CoIrGe2 (Pmc21)

This crystal was derived from CoNiGe2 (Pmc21; itself made from NiGe by substitution) by replacing Ni by Ir.

Method
PBE: plane-wave DFT (VASP), gave the structure
SevenNet-0: machine-learned potential, relaxed for itself

Computing times, on virtual CPUs of a shared server
Method | k-points | One run
PBE (VASP) | 11×6×7 | 2.9 min on 4 CPUs
SevenNet-0 | n/a | under 1 s on 1 CPU
One run is the wall time to compute the 8-atom cell from scratch, at fixed geometry with those k-points, plus any analysis of its bands, orbitals and charges, which differs between methods.

The density of states is a broadened average over interpolated bands, and can be 20% or more from the value at the Fermi level itself. The properties listed below are for a state with no moment on Co.

Structure
{"space_group": "Pmc21 (No. 26)", "abc_angstrom": [3.212, 6.367, 5.639], "angles": [90, 90, 90], "sites": [["Co", "2a", 0, 0.0445, 0.5037], ["Ir", "2b", 0.5, 0.5551, 0.0005], ["Ge", "2b", 0.5, 0.1665, 0.8053], ["Ge", "2a", 0, 0.2954, 0.1906]]}

Properties
Method | Formation energy (eV/atom) | Volume per atom (Å³) | Bulk modulus (GPa) | Density of states at E_F (states/eV per atom)
PBE | −0.251 | 14.42 | n/a | 0.53
SevenNet-0 | −0.316 | 14.16 | 152 | n/a

It has no band gap in PBE, and the states at the Fermi level are mainly Co d and Ir d.

Stability
At 0 K, SevenNet-0 finds no imaginary vibration in a supercell of 16 atoms.